Crystal record: Ti3MoCo4 (R-3m)

This crystal was modelled from Ti3TaCo4 (R-3m) by replacing Ta by Mo.

Method
Structure relaxed by PBEsol in the program VASP. Relaxed separately: the machine-learned potential PET-OMat-S, r2SCAN (VASP) and BEEF-vdW (VASP).

Computing times, on virtual CPUs of a shared Intel Xeon server
Method | k-points | One run
PBEsol (VASP) | 10×10×10 | not given
BEEF-vdW (VASP) | 10×10×10 | not given
r2SCAN (VASP) | 10×10×10 | not given
HSE06 (VASP) | 8×8×8 | not given
PET-OMat-S | n/a | under 1 s on 1 CPU
PBEsol+DMFT (w2dynamics) | 10×10×10 | 11 min on 16 CPUs
One run is the wall time to compute the 8-atom cell from scratch, at fixed geometry with those k-points, plus any analysis of its bands, orbitals and charges, which differs between methods. HSE06 (VASP) takes its exact exchange from every second k-point along each axis. DMFT's k-points and times are for primitive cells, which can have fewer atoms, and one run covers its bands and all the iterations of its loop.

BEEF-vdW is a GGA with nonlocal correlation for dispersion forces, fitted with surface chemistry in mind. The density of states is a broadened average over interpolated bands, and can be 20% or more from the value at the Fermi level itself. The spins were started parallel, and another order may lie lower. The k-mesh alone can make changes of about 3% in the density of states, so its trend here is hardly resolved.

Structure
data_Ti3MoCo4
_symmetry_space_group_name_H-M 'R-3m'
_symmetry_Int_Tables_number 166
_cell_length_a 4.169
_cell_length_b 4.169
_cell_length_c 20.376
_cell_angle_alpha 90
_cell_angle_beta 90
_cell_angle_gamma 120
loop_
_atom_site_label
_atom_site_fract_x
_atom_site_fract_y
_atom_site_fract_z
Ti1 0 0 0
Ti2 0 0 0.2472
Co1 0 0 0.1224
Co2 0 0 0.3733
Mo1 0 0 0.5

Stability
At 0 K, PET-OMat-S finds no imaginary vibration in a supercell of 32 atoms.

Properties
Property | PBEsol | PET-OMat-S | r2SCAN | BEEF-vdW
Formation energy (eV/atom) | −0.245 | −0.249 | −0.304 | −0.238
Spin moment per atom (μB) | 0.59 | n/a | 0.70 | 0.66
Volume per atom (Å³) | 12.78 | 13.36 | 13.38 | 13.44
Bulk modulus (GPa) | n/a | 164 | n/a | n/a
Density of states at E_F (states/eV per atom) | 1.06 | n/a | 0.54 | 0.76

It has no band gap in PBEsol, and the states at the Fermi level are mainly Co d and Ti d. Dynamical mean-field theory (PBEsol+DMFT in w2dynamics; U = 7.3 eV and J = 0.88 eV on Co d; U = 3.2 eV and J = 0.53 eV on Mo d; U = 3.7 eV and J = 0.57 eV on Ti d) describes the paramagnet at 600 K. Such results depend on U and J. The paramagnet is a metal whose quasiparticles are damped, so its mass enhancement is rough. It has a mass enhancement of 1.8 and no large unscreened d moment.